Relaxed structures: FePtSi2

Films of FePtSi2 with (001) faces were cut to different thicknesses. Each has the bulk's composition, and bare surfaces. Indices refer to the conventional cell of the ordered crystal (P21). The in-plane lattice was held at the bulk's, and all atoms relaxed.

FePtSi2 (P21), relaxed in PBEsol (VASP):
{"group": "P2_1", "cell": {"a": 4.57, "b": 4.634, "c": 4.655, "beta": 91.78}, "sites": [["Fe", "2a", 0.3433, 0.6594, 0.6021], ["Pt", "2a", 0.1561, 0.3502, 0.0873], ["Si", "2a", 0.167, 0.152, 0.5738], ["Si", "2a", 0.3562, 0.8384, 0.1217]]}

The (001) surface of FePtSi2 (P21), 4.7 Å film, relaxed in PBEsol (VASP) (doubtful):
8
Lattice="4.57 0 0 0 4.6344 0 0 0 16.8403" pbc="T T F"
Pt 0.398 1.853 7.004
Si 2.723 2.784 7.052
Si 0.442 4.19 7.511
Fe 2.677 0.443 7.721
Fe 1.747 2.76 9.119
Si 3.982 1.872 9.329
Si 1.702 0.467 9.789
Pt 4.027 4.17 9.836

The (001) surface of FePtSi2 (P21), 9.3 Å film, relaxed in PBEsol (VASP) (doubtful):
16
Lattice="4.57 0 0 0 4.6344 0 0 0 21.494" pbc="T T F"
Si 1.313 4.117 6.646
Pt 0.603 1.839 6.816
Si 3.373 3.015 7.729
Fe 2.827 0.635 7.982
Si 0.668 0.689 8.852
Fe 1.535 2.917 9.092
Si 2.824 1.462 10.216
Pt 3.804 3.862 10.157
Pt 0.475 1.545 11.337
Si 1.455 3.779 11.278
Fe 2.744 0.6 12.402
Si 3.611 3.006 12.642
Fe 1.452 2.953 13.512
Si 0.906 0.697 13.765
Pt 3.676 4.157 14.678
Si 2.966 1.8 14.848

The (001) surface of FePtSi2 (P21), 14.0 Å film, relaxed in PBEsol (VASP) (doubtful):
24
Lattice="4.57 0 0 0 4.6344 0 0 0 26.1476" pbc="T T F"
Si 1.368 4.111 6.657
Pt 0.62 1.834 6.826
Si 3.436 3.049 7.784
Fe 2.863 0.658 7.999
Si 0.677 0.66 8.843
Fe 1.529 2.992 9.051
Si 2.827 1.517 10.208
Pt 3.756 3.898 10.242
Pt 0.52 1.591 11.207
Si 1.472 3.843 11.299
Fe 2.783 0.675 12.588
Si 3.587 2.98 12.705
Si 0.547 0.662 13.442
Fe 1.351 2.992 13.56
Si 2.662 1.525 14.848
Pt 3.614 3.908 14.94
Pt 0.378 1.58 15.905
Si 1.307 3.834 15.94
Fe 2.604 0.675 17.096
Si 3.457 2.977 17.305
Fe 1.271 2.975 18.148
Si 0.697 0.731 18.364
Pt 3.514 4.152 19.322
Si 2.766 1.793 19.491
